Relaxed structures: ZnAg11Sb4

A second Zn atom was put on Ag sites at different distances from the first, in Zn-doped Ag3Sb. All runs used one cell of 16 atoms, in which the atoms and the lattice relaxed.

ZnAg11Sb4 (Fmm2), relaxed in PBEsol (VASP):
{"group": "Fmm2", "cell": {"a": 9.18, "b": 12.866, "c": 10.197}, "sites": [["Ag", "4a", 0, 0, 0.8733], ["Ag", "8b", 0.25, 0.25, 0.0384], ["Ag", "8c", 0, 0.245, 0.8712], ["Ag", "8d", 0.2437, 0, 0.5384], ["Ag", "16e", 0.2432, 0.1205, 0.303], ["Sb", "8c", 0, 0.1249, 0.1232], ["Sb", "8c", 0, 0.1263, 0.629], ["Zn", "4a", 0, 0, 0.374]]}

ZnAg5Sb2 (Cm), close pair, relaxed in PBEsol (VASP):
{"group": "Cm", "cell": {"a": 9.057, "b": 13.039, "c": 6.814, "beta": 131.47}, "sites": [["Ag", "2a", 0.3005, 0, 0.8382], ["Ag", "2a", 0.3716, 0.5, 0.4961], ["Ag", "4b", 0.0468, 0.376, 0.3574], ["Ag", "4b", 0.0659, 0.1203, 0.3682], ["Ag", "4b", 0.2939, 0.241, 0.836], ["Ag", "4b", 0.3722, 0.2554, 0.4935], ["Sb", "4b", 0.1159, 0.1242, 0.9959], ["Sb", "4b", 0.1379, 0.3752, 0.0075], ["Zn", "2a", 0.2571, 0.5, 0.7788], ["Zn", "2a", 0.3656, 0, 0.4899]]}

ZnAg5Sb2 (Cm), middle pair, relaxed in PBEsol (VASP):
{"group": "Cm", "cell": {"a": 10.961, "b": 8.876, "c": 7.871, "beta": 127.46}, "sites": [["Ag", "2a", 0.1198, 0, 0.7498], ["Ag", "2a", 0.3947, 0.5, 0.2725], ["Ag", "4b", 0.0172, 0.2643, 0.2313], ["Ag", "4b", 0.1944, 0.2525, 0.0267], ["Ag", "4b", 0.2666, 0.258, 0.7298], ["Ag", "4b", 0.4439, 0.2313, 0.5242], ["Sb", "2a", 0.0005, 0, 0.9919], ["Sb", "2a", 0.2389, 0, 0.4897], ["Sb", "2a", 0.2618, 0.5, 0.4839], ["Sb", "2a", 0.4999, 0, 0.9794], ["Zn", "2a", 0.1388, 0.5, 0.7695], ["Zn", "2a", 0.3614, 0, 0.239]]}

ZnAg5Sb2 (C2), far pair, relaxed in PBEsol (VASP):
{"group": "C2", "cell": {"a": 8.985, "b": 10.327, "c": 7.91, "beta": 124.45}, "sites": [["Ag", "2a", 0, 0.8759, 0], ["Ag", "2b", 0, 0.5415, 0.5], ["Ag", "4c", 0.1237, 0.3105, 0.7656], ["Ag", "4c", 0.1446, 0.8034, 0.7713], ["Ag", "4c", 0.2365, 0.5448, 0.9841], ["Ag", "4c", 0.2465, 0.868, 0.4891], ["Sb", "4c", 0.1186, 0.1225, 0.2549], ["Sb", "4c", 0.1361, 0.6314, 0.2551], ["Zn", "2a", 0, 0.3787, 0], ["Zn", "2b", 0, 0.0028, 0.5]]}
